Relaxed structures: Ca4Au5In

One point defect at a time was put into Ca4Au5In: Au-on-Ca antisite (14-fold site); In vacancy. The perfect cell has 40 atoms. Its lattice was held, and the atoms relaxed.

Ca4Au5In (P4/mmm), relaxed in PBEsol:
{"group": "P4/mmm", "cell": {"a": 3.568, "c": 17.373}, "sites": [["Au", "1c", 0.5, 0.5, 0], ["Au", "2h", 0.5, 0.5, 0.2057], ["Au", "2h", 0.5, 0.5, 0.4099], ["Ca", "2g", 0, 0, 0.1026], ["Ca", "2g", 0, 0, 0.3091], ["In", "1b", 0, 0, 0.5]]}

A neutral Au-on-Ca antisite (14-fold site) in Ca4Au5In (P4/mmm), 40-atom cell, relaxed in r2SCAN:
{"group": "I4mm", "cell": {"a": 7.206, "c": 35.142}, "sites": [["Au", "2a", 0, 0, 0.1531], ["Au", "8c", 0.2428, 0.2428, 0.1055], ["Au", "8c", 0.2461, 0.2461, 0.294], ["Au", "8c", 0.2472, 0.2472, 0.2029], ["Au", "8c", 0.2481, 0.2481, 0.0012], ["Au", "8c", 0.2492, 0.2492, 0.8972], ["Ca", "2a", 0, 0, 0.0546], ["Ca", "2a", 0, 0, 0.3447], ["Ca", "2a", 0, 0, 0.4499], ["Ca", "2a", 0, 0, 0.5544], ["Ca", "2a", 0, 0, 0.6535], ["Ca", "2a", 0, 0, 0.8428], ["Ca", "2a", 0, 0, 0.9487], ["Ca", "4b", 0, 0.5, 0.0522], ["Ca", "4b", 0, 0.5, 0.1552], ["Ca", "4b", 0, 0.5, 0.3449], ["Ca", "4b", 0, 0.5, 0.4491], ["In", "2a", 0, 0, 0.2461], ["In", "2a", 0, 0, 0.747], ["In", "4b", 0, 0.5, 0.2494]]}

A neutral Au-on-Ca antisite (14-fold site) in Ca4Au5In (P4/mmm), 40-atom cell, relaxed in PBEsol:
{"group": "I4mm", "cell": {"a": 7.136, "c": 34.747}, "sites": [["Au", "2a", 0, 0, 0.154], ["Au", "8c", 0.2401, 0.2401, 0.1063], ["Au", "8c", 0.2443, 0.2443, 0.2027], ["Au", "8c", 0.2476, 0.2476, 0.2933], ["Au", "8c", 0.2491, 0.2491, 0.0013], ["Au", "8c", 0.2494, 0.2494, 0.897], ["Ca", "2a", 0, 0, 0.054], ["Ca", "2a", 0, 0, 0.3446], ["Ca", "2a", 0, 0, 0.4498], ["Ca", "2a", 0, 0, 0.5548], ["Ca", "2a", 0, 0, 0.6533], ["Ca", "2a", 0, 0, 0.8432], ["Ca", "2a", 0, 0, 0.9487], ["Ca", "4b", 0, 0.5, 0.0525], ["Ca", "4b", 0, 0.5, 0.155], ["Ca", "4b", 0, 0.5, 0.3448], ["Ca", "4b", 0, 0.5, 0.4492], ["In", "2a", 0, 0, 0.2473], ["In", "2a", 0, 0, 0.7466], ["In", "4b", 0, 0.5, 0.2491]]}

A neutral In vacancy in Ca4Au5In (P4/mmm), 40-atom cell, relaxed in r2SCAN:
{"group": "I4/mmm", "cell": {"a": 7.206, "c": 35.142}, "sites": [["Au", "8f", 0.25, 0.25, 0.25], ["Au", "16m", 0.2453, 0.2453, 0.4559], ["Au", "16m", 0.246, 0.246, 0.1461], ["Ca", "4e", 0, 0, 0.0895], ["Ca", "4e", 0, 0, 0.1977], ["Ca", "4e", 0, 0, 0.3018], ["Ca", "4e", 0, 0, 0.4043], ["Ca", "8g", 0, 0.5, 0.0946], ["Ca", "8g", 0, 0.5, 0.1982], ["In", "2b", 0, 0, 0.5], ["In", "4c", 0, 0.5, 0]]}

A neutral In vacancy in Ca4Au5In (P4/mmm), 40-atom cell, relaxed in PBEsol:
{"group": "I4/mmm", "cell": {"a": 7.136, "c": 34.747}, "sites": [["Au", "8f", 0.25, 0.25, 0.25], ["Au", "16m", 0.2461, 0.2461, 0.1458], ["Au", "16m", 0.2472, 0.2472, 0.4564], ["Ca", "4e", 0, 0, 0.0901], ["Ca", "4e", 0, 0, 0.1978], ["Ca", "4e", 0, 0, 0.302], ["Ca", "4e", 0, 0, 0.4046], ["Ca", "8g", 0, 0.5, 0.0947], ["Ca", "8g", 0, 0.5, 0.1982], ["In", "2b", 0, 0, 0.5], ["In", "4c", 0, 0.5, 0]]}
